Crystal record: Nb5Te (Cmmm)

The starting structure is a calculated one from the Alexandria database (agm001194866).

How was it computed?
Our DFT code relaxed the cell in r2SCAN, with our DFT code's soft PAW datasets, plane waves to 500 eV, Gaussian smearing of 0.1 eV. That geometry also served for the hybrid HSE06 (our DFT code). A copy was also relaxed with PBEsol (our DFT code) and the machine-learned potential PET-OMat-S.

Computing times, on virtual CPUs of a shared AMD EPYC server
Method | k-points | One run
r2SCAN (our DFT code) | 9×9×11 | 60 s on 1 CPU
r2SCAN (VASP) | 9×9×11 | not given
PBEsol (our DFT code) | 9×9×11 | 44 s on 1 CPU
r2SCAN+SOC (our DFT code) | 9×9×11 | 1.9 min on 2 CPUs
TASK (VASP) | 9×9×11 | not given
HSE06 (our DFT code) | 9×9×10 | 52 s on 12 CPUs
PET-OMat-S | n/a | under 1 s on 1 CPU
One run is the wall time to compute the 6-atom cell from scratch, at fixed geometry with those k-points, plus any analysis of its bands, orbitals and charges, which differs between methods.

HSE06 tends to make a metal's bands too wide and its moments too large, so a GGA is often nearer to measurement. The density of states is a broadened average over interpolated bands, and can be 20% or more from the value at the Fermi level itself.

Where are the atoms?
Orthorhombic, Cmmm (No. 65), with a = 4.588 Å, b = 13.771 Å, c = 3.514 Å
Nb 2a (0, 0, 0), 4i (0, 0.3276, 0), 4j (0, 0.1638, 1/2)
Te 2c (0, 1/2, 1/2)

What does the calculation predict?
Property | Method and value
Formation energy (eV/atom) | r2SCAN gives −0.103, PBEsol gives −0.093, PET-OMat-S gives −0.042
Volume per atom (Å³) | r2SCAN gives 18.50, PBEsol gives 17.98, PET-OMat-S gives 18.72
Bulk modulus (GPa) | PET-OMat-S gives 157
Density of states at E_F (states/eV per atom) | r2SCAN gives 0.64, HSE06 gives 0.49, PBEsol gives 0.73
Highest phonon at Γ (cm⁻¹) | PBEsol gives 241, PET-OMat-S gives 223

It has no band gap in r2SCAN, and the states at the Fermi level are mainly Nb d. It has none in HSE06 either.

What is known of its stability?
At 0 K, PBEsol finds almost no stiffness against one strain.